Relaxed structures: AlB2P2As

In AlB2P2As, one P atom in 12 (next to 2 Al and 2 B) was replaced by N, Se or Sb. All runs used one cell of 36 atoms, in which the atoms and the lattice relaxed.

AlB2P2As (C2), relaxed in r2SCAN+rVV10:
{"group": "C2", "cell": {"a": 10.793, "b": 4.941, "c": 7.009, "beta": 106.95}, "sites": [["Al", "4c", 0.1617, 0.1672, 0.5904], ["As", "4c", 0.1456, 0.409, 0.2929], ["B", "4c", 0.0096, 0.6717, 0.7741], ["B", "4c", 0.1613, 0.1654, 0.0616], ["P", "2a", 0, 0.9291, 0], ["P", "2b", 0, 0.8473, 0.5], ["P", "4c", 0.1704, 0.4486, 0.859]]}

N substituting for P (next to 2 Al and 2 B) in AlB2P2As (C2), 1 in 12, relaxed in HSE06:
36
Lattice="-3.2841 -2.4466 -6.615 2.0673 4.8931 -6.5552 5.3505 -7.3391 0.0599" pbc="T T T"
P 2.034 -2.666 -12.23
As -0.329 -0.516 -11.199
Al 1.569 -4.067 -10.458
Al 1.503 0.772 -10.435
P 3.105 -5.655 -9.877
P 3.095 -0.739 -9.79
Al -0.924 -1.873 -9.33
Al 4.625 -4.081 -9.222
As 1.072 -2.885 -8.489
As 1.163 2.067 -8.533
B 2.648 -6.503 -8.051
B 2.585 -1.598 -7.986
P -1.155 -0.272 -7.589
P 4.157 -2.697 -7.439
B 0.483 0.841 -7.01
B 0.491 -4.052 -6.935
B 5.826 -1.635 -6.934
P 2.096 4.554 -6.644
P 2.07 -5.229 -6.539
P 2.037 -0.315 -6.485
B -1.686 -1.625 -6.212
B 3.653 0.846 -6.157
B 3.638 -4.069 -6.086
P 5.292 -5.177 -5.555
P -0.071 -2.645 -5.582
B 1.508 3.261 -5.134
B 1.526 -6.479 -5.047
B 1.4 -1.476 -4.781
As 3.062 -7.776 -4.615
As 2.962 -2.829 -4.559
Al -0.286 0.575 -3.858
N 1.035 -0.728 -3.28
Al 2.627 -4.106 -2.64
As 4.471 -5.407 -1.935
B 0.663 -1.477 -1.77
P 2.143 -2.623 -0.937

N substituting for P (next to 2 Al and 2 B) in AlB2P2As (C2), 1 in 12, relaxed in PBEsol:
36
Lattice="-3.2815 -2.4473 -6.6088 2.0517 4.8931 -6.5417 5.3323 -7.3398 0.0663" pbc="T T T"
P 2.01 -2.659 -12.217
As -0.35 -0.524 -11.185
Al 1.552 -4.066 -10.444
Al 1.483 0.77 -10.416
P 3.082 -5.667 -9.862
P 3.071 -0.751 -9.766
Al -0.941 -1.874 -9.307
Al 4.594 -4.081 -9.2
As 1.059 -2.887 -8.467
As 1.154 2.065 -8.509
B 2.63 -6.498 -8.034
B 2.564 -1.596 -7.963
P -1.155 -0.261 -7.576
P 4.134 -2.69 -7.417
B 0.471 0.841 -6.989
B 0.479 -4.055 -6.912
B 5.798 -1.639 -6.91
P 2.084 4.553 -6.639
P 2.054 -5.227 -6.526
P 2.018 -0.315 -6.464
B -1.686 -1.626 -6.215
B 3.633 0.842 -6.151
B 3.618 -4.07 -6.079
P -0.08 -2.638 -5.576
P 5.262 -5.167 -5.543
B 1.498 3.265 -5.132
B 1.513 -6.477 -5.038
B 1.382 -1.474 -4.761
As 3.044 -7.778 -4.612
As 2.939 -2.833 -4.555
Al -0.281 0.575 -3.862
N 1.027 -0.751 -3.272
Al 2.615 -4.107 -2.628
As 4.463 -5.414 -1.924
B 0.666 -1.474 -1.778
P 2.135 -2.615 -0.926

N substituting for P (next to 2 Al and 2 B) in AlB2P2As (C2), 1 in 12, relaxed in r2SCAN:
36
Lattice="-3.2904 -2.4514 -6.633 2.0812 4.9036 -6.5783 5.3706 -7.3543 0.0555" pbc="T T T"
P 2.053 -2.676 -12.267
As -0.311 -0.512 -11.226
Al 1.581 -4.075 -10.491
Al 1.522 0.777 -10.469
P 3.125 -5.656 -9.907
P 3.117 -0.732 -9.827
Al -0.914 -1.875 -9.364
Al 4.654 -4.088 -9.257
As 1.171 2.073 -8.569
As 1.08 -2.889 -8.525
B 2.665 -6.52 -8.081
B 2.604 -1.604 -8.021
P -1.155 -0.279 -7.615
P 4.18 -2.707 -7.469
B 0.499 -4.06 -6.964
B 5.855 -1.637 -6.964
B 0.491 0.843 -7.036
P 2.108 4.564 -6.66
P 2.084 -5.241 -6.562
P 2.053 -0.315 -6.515
B -1.687 -1.627 -6.224
B 3.672 0.85 -6.174
B 3.657 -4.077 -6.108
P 5.319 -5.193 -5.574
P -0.065 -2.655 -5.599
B 1.537 -6.495 -5.064
B 1.518 3.264 -5.144
B 1.414 -1.484 -4.81
As 3.082 -7.79 -4.625
As 2.982 -2.834 -4.57
Al -0.29 0.578 -3.866
N 1.042 -0.715 -3.294
Al 2.638 -4.112 -2.652
As 4.481 -5.415 -1.951
B 0.662 -1.486 -1.759
P 2.152 -2.634 -0.943

N substituting for P (next to 2 Al and 2 B) in AlB2P2As (C2), 1 in 12, relaxed in r2SCAN+rVV10:
36
Lattice="-3.2857 -2.4481 -6.6218 2.0748 4.8965 -6.5654 5.3597 -7.344 0.0569" pbc="T T T"
P 2.044 -2.671 -12.245
As -0.315 -0.514 -11.206
Al 1.574 -4.069 -10.472
Al 1.514 0.775 -10.449
P 3.115 -5.65 -9.89
P 3.107 -0.733 -9.806
Al -0.915 -1.873 -9.346
Al 4.641 -4.083 -9.239
As 1.167 2.07 -8.551
As 1.076 -2.886 -8.507
B 2.656 -6.51 -8.065
B 2.596 -1.601 -8.003
P -1.153 -0.276 -7.603
P 4.17 -2.702 -7.454
B 0.487 0.841 -7.022
B 0.496 -4.055 -6.948
B 5.84 -1.636 -6.948
P 2.102 4.557 -6.649
P 2.078 -5.233 -6.549
P 2.045 -0.315 -6.5
B -1.685 -1.625 -6.216
B 3.663 0.847 -6.164
B 3.648 -4.073 -6.096
P 5.305 -5.185 -5.562
P -0.067 -2.65 -5.588
B 1.532 -6.485 -5.054
B 1.514 3.261 -5.137
B 1.408 -1.48 -4.798
As 3.074 -7.78 -4.617
As 2.973 -2.831 -4.562
Al -0.29 0.577 -3.86
N 1.039 -0.717 -3.286
Al 2.632 -4.107 -2.646
As 4.473 -5.409 -1.946
B 0.662 -1.481 -1.76
P 2.147 -2.628 -0.941

Se substituting for P (next to 2 Al and 2 B) in AlB2P2As (C2), 1 in 12, spin-polarized, relaxed in HSE06:
36
Lattice="-3.2416 -2.4312 -6.8558 2.132 4.9089 -6.8551 5.3796 -7.3445 0.0321" pbc="T T T"
P 2.147 -2.69 -12.717
As -0.139 -0.397 -11.681
Al 1.675 -4.061 -10.884
Al 1.704 0.926 -10.881
P 3.211 -0.728 -10.303
P 3.188 -5.657 -10.179
Al -0.63 -1.582 -9.667
Al 4.749 -4.046 -9.627
As 1.176 -2.897 -8.861
As 1.21 2.058 -8.811
B 2.729 -1.576 -8.46
B 2.702 -6.49 -8.338
P 4.256 -2.687 -7.806
P -1.144 -0.264 -7.799
B 0.532 -4.085 -7.276
B 0.521 0.817 -7.303
B 5.895 -1.632 -7.236
P 2.168 -0.32 -6.96
P 2.135 -5.24 -6.83
P 2.097 4.567 -6.707
B 3.744 -4.078 -6.434
B -1.641 -1.624 -6.399
B 3.76 0.81 -6.399
P 5.386 -5.132 -5.889
P 0.028 -2.692 -5.938
B 1.62 -1.589 -5.564
B 1.558 -6.485 -5.293
B 1.524 3.309 -5.218
As 3.085 -2.885 -4.893
As 3.084 -7.781 -4.803
Al 4.873 -6.435 -4.051
Se 1.09 -0.811 -3.684
Al 2.591 -4.013 -2.806
As 4.423 -5.355 -1.961
B 0.496 -1.696 -1.089
P 2.122 -2.707 -0.896

Se substituting for P (next to 2 Al and 2 B) in AlB2P2As (C2), 1 in 12, spin-polarized, relaxed in PBEsol (doubtful):
36
Lattice="-3.2296 -2.4367 -6.8496 2.1239 4.8837 -6.8359 5.3557 -7.3219 0.0201" pbc="T T T"
P 2.138 -2.693 -12.716
As -0.152 -0.434 -11.682
Al 1.677 -4.056 -10.875
Al 1.697 0.881 -10.864
P 3.197 -0.781 -10.285
P 3.176 -5.683 -10.202
Al 4.7 -4.042 -9.627
Al -0.624 -1.568 -9.634
As 1.178 -2.903 -8.843
As 1.183 2.016 -8.803
B 2.715 -1.585 -8.424
B 2.693 -6.47 -8.335
P 4.24 -2.689 -7.786
P -1.132 -0.255 -7.777
B 0.527 -4.083 -7.264
B 0.52 0.806 -7.272
B 5.868 -1.632 -7.229
P 2.148 -0.327 -6.924
P 2.127 -5.228 -6.831
P 2.098 4.556 -6.735
B 3.73 -4.078 -6.428
B -1.631 -1.629 -6.408
B 3.737 0.799 -6.403
P 5.37 -5.129 -5.886
P 0.017 -2.691 -5.928
B 1.605 -1.612 -5.55
B 1.556 -6.468 -5.31
B 1.528 3.294 -5.248
As 3.072 -2.883 -4.887
As 3.076 -7.77 -4.82
Al 4.869 -6.43 -4.027
Se 1.068 -0.859 -3.483
Al 2.562 -4.011 -2.817
As 4.4 -5.326 -1.961
B 0.513 -1.643 -1.223
P 2.116 -2.698 -0.911

Se substituting for P (next to 2 Al and 2 B) in AlB2P2As (C2), 1 in 12, spin-polarized, relaxed in r2SCAN:
36
Lattice="-3.2523 -2.4374 -6.8674 2.1445 4.9242 -6.8703 5.4008 -7.3644 0.031" pbc="T T T"
P 2.161 -2.699 -12.74
As -0.132 -0.394 -11.697
Al 1.683 -4.071 -10.907
Al 1.711 0.925 -10.904
P 3.227 -0.719 -10.323
P 3.207 -5.658 -10.203
Al -0.617 -1.581 -9.684
Al 4.776 -4.057 -9.647
As 1.183 -2.903 -8.886
As 1.216 2.064 -8.837
B 2.743 -1.581 -8.477
B 2.717 -6.508 -8.357
P 4.277 -2.696 -7.826
P -1.144 -0.266 -7.818
B 0.536 -4.094 -7.292
B 5.923 -1.634 -7.257
B 0.526 0.822 -7.319
P 2.178 -0.323 -6.971
P 2.145 -5.254 -6.844
P 2.112 4.576 -6.73
B 3.761 -4.085 -6.444
B -1.645 -1.628 -6.41
B 3.779 0.814 -6.411
P 5.408 -5.146 -5.897
P 0.03 -2.701 -5.943
B 1.629 -1.597 -5.572
B 1.565 -6.506 -5.301
B 1.535 3.318 -5.233
As 3.102 -2.89 -4.893
As 3.099 -7.803 -4.806
Al 4.886 -6.453 -4.062
Se 1.097 -0.785 -3.683
Al 2.606 -4.029 -2.811
As 4.44 -5.367 -1.974
B 0.497 -1.706 -1.097
P 2.129 -2.718 -0.902

Se substituting for P (next to 2 Al and 2 B) in AlB2P2As (C2), 1 in 12, spin-polarized, relaxed in r2SCAN+rVV10:
36
Lattice="-3.2455 -2.434 -6.8576 2.1385 4.9127 -6.858 5.3887 -7.35 0.0299" pbc="T T T"
P 2.154 -2.695 -12.721
As -0.134 -0.399 -11.68
Al 1.679 -4.064 -10.889
Al 1.706 0.921 -10.885
P 3.219 -0.723 -10.308
P 3.198 -5.653 -10.188
Al -0.621 -1.581 -9.669
Al 4.762 -4.05 -9.634
As 1.179 -2.9 -8.87
As 1.212 2.057 -8.822
B 2.736 -1.578 -8.464
B 2.709 -6.496 -8.344
P 4.267 -2.692 -7.814
P -1.142 -0.266 -7.805
B 0.534 -4.088 -7.28
B 0.524 0.818 -7.305
B 5.908 -1.633 -7.244
P 2.172 -0.322 -6.96
P 2.14 -5.244 -6.834
P 2.105 4.568 -6.718
B 3.752 -4.08 -6.436
B -1.641 -1.626 -6.402
B 3.769 0.811 -6.402
P 5.396 -5.138 -5.888
P 0.028 -2.697 -5.935
B 1.625 -1.595 -5.565
B 1.562 -6.492 -5.295
B 1.53 3.311 -5.224
As 3.095 -2.887 -4.888
As 3.092 -7.789 -4.801
Al 4.877 -6.443 -4.052
Se 1.092 -0.796 -3.668
Al 2.599 -4.02 -2.809
As 4.429 -5.358 -1.97
B 0.498 -1.696 -1.104
P 2.126 -2.711 -0.903

Sb substituting for P (next to 2 Al and 2 B) in AlB2P2As (C2), 1 in 12, relaxed in HSE06:
36
Lattice="-3.3016 -2.48 -6.8078 2.1106 4.9589 -6.7619 5.4119 -7.4387 0.0453" pbc="T T T"
P 2.07 -2.751 -12.581
As -0.201 -0.416 -11.603
Al 1.603 -4.138 -10.767
Al 1.64 0.858 -10.776
P 3.172 -0.773 -10.174
P 3.161 -5.726 -10.113
Al 4.732 -4.129 -9.512
Al -0.533 -1.505 -9.521
As 1.188 -2.939 -8.75
As 1.134 1.998 -8.717
B 2.687 -6.59 -8.278
B 2.73 -1.629 -8.322
P 4.268 -2.73 -7.708
P -1.166 -0.247 -7.699
B 0.482 -4.162 -7.218
B 0.485 0.801 -7.17
B 5.904 -1.664 -7.135
P 2.109 -5.32 -6.776
P 2.132 -0.37 -6.813
P 2.092 4.6 -6.699
B 3.745 -4.148 -6.365
B -1.686 -1.672 -6.365
B 3.734 0.794 -6.32
P -0.014 -2.762 -5.87
P 5.386 -5.196 -5.803
B 1.585 -1.701 -5.412
B 1.509 -6.598 -5.259
B 1.518 3.341 -5.192
As 3.034 -7.899 -4.78
As 3.091 -2.962 -4.817
Al 4.747 -6.463 -3.991
Sb 1.054 -0.749 -3.382
Al 2.582 -4.108 -2.766
As 4.417 -5.375 -1.906
B 0.525 -1.695 -1.348
P 2.12 -2.77 -0.912

Sb substituting for P (next to 2 Al and 2 B) in AlB2P2As (C2), 1 in 12, relaxed in PBEsol:
36
Lattice="-3.2954 -2.4776 -6.8076 2.0961 4.9537 -6.7564 5.3912 -7.4311 0.0502" pbc="T T T"
P 2.047 -2.743 -12.577
As -0.21 -0.415 -11.609
Al 1.592 -4.133 -10.76
Al 1.63 0.863 -10.768
P 3.15 -0.789 -10.17
P 3.139 -5.737 -10.101
Al 4.7 -4.124 -9.503
Al -0.534 -1.495 -9.519
As 1.179 -2.942 -8.736
As 1.123 1.994 -8.703
B 2.67 -6.583 -8.266
B 2.715 -1.624 -8.316
P 4.247 -2.722 -7.694
P -1.168 -0.244 -7.688
B 0.473 -4.163 -7.207
B 0.476 0.795 -7.156
B 5.873 -1.666 -7.115
P 2.095 -5.314 -6.771
P 2.119 -0.365 -6.814
P 2.075 4.598 -6.687
B 3.726 -4.148 -6.369
B -1.684 -1.676 -6.371
B 3.714 0.789 -6.323
P -0.022 -2.754 -5.874
P 5.358 -5.186 -5.802
B 1.576 -1.696 -5.421
B 1.496 -6.588 -5.26
B 1.504 3.339 -5.187
As 3.015 -7.897 -4.783
As 3.075 -2.961 -4.822
Al 4.719 -6.448 -3.982
Sb 1.047 -0.756 -3.38
Al 2.563 -4.1 -2.765
As 4.396 -5.37 -1.888
B 0.519 -1.689 -1.335
P 2.113 -2.761 -0.905

Sb substituting for P (next to 2 Al and 2 B) in AlB2P2As (C2), 1 in 12, relaxed in r2SCAN:
36
Lattice="-3.3111 -2.4864 -6.8217 2.1235 4.9715 -6.7788 5.4343 -7.4577 0.042" pbc="T T T"
P 2.086 -2.761 -12.608
As -0.194 -0.417 -11.621
Al 1.615 -4.151 -10.794
Al 1.648 0.858 -10.803
P 3.19 -0.764 -10.199
P 3.181 -5.731 -10.139
Al 4.759 -4.142 -9.537
Al -0.526 -1.509 -9.54
As 1.196 -2.946 -8.78
As 1.142 2.005 -8.746
B 2.702 -6.609 -8.301
B 2.745 -1.637 -8.345
P 4.29 -2.74 -7.732
P -1.166 -0.25 -7.719
B 0.488 -4.171 -7.238
B 5.932 -1.667 -7.159
B 0.491 0.805 -7.19
P 2.122 -5.335 -6.793
P 2.144 -0.373 -6.828
P 2.105 4.61 -6.718
B 3.764 -4.156 -6.377
B -1.689 -1.675 -6.376
B 3.753 0.796 -6.334
P -0.01 -2.772 -5.88
P 5.411 -5.211 -5.817
B 1.595 -1.708 -5.423
B 1.518 -6.618 -5.269
B 1.528 3.347 -5.204
As 3.052 -7.919 -4.785
As 3.11 -2.967 -4.821
Al 4.767 -6.481 -4.005
Sb 1.061 -0.738 -3.39
Al 2.599 -4.121 -2.774
As 4.435 -5.388 -1.922
B 0.528 -1.703 -1.355
P 2.129 -2.781 -0.919

Sb substituting for P (next to 2 Al and 2 B) in AlB2P2As (C2), 1 in 12, relaxed in r2SCAN+rVV10:
36
Lattice="-3.3053 -2.4823 -6.8106 2.1169 4.9635 -6.7665 5.422 -7.4456 0.0434" pbc="T T T"
P 2.077 -2.756 -12.586
As -0.196 -0.417 -11.603
Al 1.608 -4.143 -10.774
Al 1.642 0.857 -10.783
P 3.181 -0.765 -10.182
P 3.171 -5.724 -10.119
Al 4.746 -4.135 -9.519
Al -0.526 -1.506 -9.524
As 1.192 -2.943 -8.762
As 1.137 2 -8.73
B 2.694 -6.597 -8.285
B 2.738 -1.632 -8.329
P 4.28 -2.735 -7.717
P -1.165 -0.249 -7.705
B 0.485 -4.166 -7.223
B 0.488 0.802 -7.175
B 5.917 -1.666 -7.143
P 2.115 -5.325 -6.78
P 2.138 -0.371 -6.817
P 2.098 4.603 -6.704
B 3.754 -4.15 -6.368
B -1.686 -1.674 -6.367
B 3.743 0.794 -6.324
P -0.013 -2.767 -5.87
P 5.396 -5.202 -5.806
B 1.59 -1.704 -5.415
B 1.513 -6.606 -5.261
B 1.523 3.343 -5.193
As 3.043 -7.908 -4.777
As 3.101 -2.963 -4.814
Al 4.753 -6.469 -3.996
Sb 1.058 -0.737 -3.384
Al 2.592 -4.114 -2.769
As 4.424 -5.38 -1.915
B 0.526 -1.698 -1.351
P 2.125 -2.775 -0.917
